Crystal record: Li2Ni3Si (P4332)

The starting structure is that of Li2Pd3B (P4332), with Pd replaced by Ni, and B replaced by Si.

Method
VASP relaxed the atoms and the lattice in PBE, with PBE PAW potentials (Li_sv, Si, Ni_pv), a 520 eV cutoff, Gaussian smearing of 0.1 eV and 4×4×4 k-points along the computed cell's own vectors. The spins are collinear and spin–orbit coupling is left out, so no moment has an orbital part. An atom's moment is the part within a sphere round it, so the atoms' moments needn't add up to the cell's.

Computing times, on virtual CPUs of a shared Intel Xeon server
Method | k-points | Work | Runs | Total CPU time
PBE (VASP) | 4×4×4 | 1 cell of 24 atoms, relaxed | 4 | 2.1 h
A total includes any relaxation, mostly from another method's geometry, and further runs for band edges, spin states, other properties or references, whose cells and meshes can differ.

The PBE formation energy is against the pure elements, each relaxed by the same method, and has no fitted corrections. In a test on known compounds, such values lay typically 0.05 eV per atom from measured enthalpies, and over 0.18 in one case of ten. It doesn't show whether the crystal is stable against other compounds.

Structure
The crystal is cubic (P4332). Its 24-atom cell in fractional coordinates:
a, b, c = 6.672, 6.672, 6.672 Å; α, β, γ = 90°, 90°, 90°
Li 0.7392 0.2392 0.2608
Li 0.5108 0.9892 0.0108
Li 0.9892 0.0108 0.5108
Li 0.4892 0.4892 0.4892
Li 0.2608 0.7392 0.2392
Li 0.0108 0.5108 0.9892
Li 0.7608 0.7608 0.7608
Li 0.2392 0.2608 0.7392
Si 0.625 0.375 0.875
Si 0.875 0.625 0.375
Si 0.375 0.875 0.625
Si 0.125 0.125 0.125
Ni 0.8892 0.875 0.1392
Ni 0.625 0.8608 0.3892
Ni 0.375 0.3608 0.1108
Ni 0.875 0.1392 0.8892
Ni 0.1108 0.375 0.3608
Ni 0.6108 0.125 0.6392
Ni 0.125 0.6392 0.6108
Ni 0.8608 0.3892 0.625
Ni 0.3608 0.1108 0.375
Ni 0.1392 0.8892 0.875
Ni 0.6392 0.6108 0.125
Ni 0.3892 0.625 0.8608

Spin moments in μB, in the same order of atoms:
PBE: 0.00 0.00 0.00 0.00 0.00 0.00 0.00 0.00 0.00 0.00 0.00 0.00 0.00 0.00 0.00 0.00 0.00 0.00 0.00 0.00 0.00 0.00 0.00 0.00

Results
Property | Method and value
Net spin moment of the 24-atom cell | PBE gives 0.00 μB
Formation energy | PBE gives −0.337 eV/atom
Volume | PBE gives 12.37 Å³ per atom

In PBE the state given has no atom with a moment of 0.1 μB or more, and no gap or one of under 0.1 eV. Its spins started with sizes of 1.5 μB on Ni. The crystal was first relaxed from a start with parallel spins, and two other patterns of signs were then tried at that geometry. Both ended with much the same moments as the first. An order that wasn't tried may lie lower. The relaxation kept the symmetry of the atoms and their starting spins. Any distortions of under 0.02 Å were then averaged out.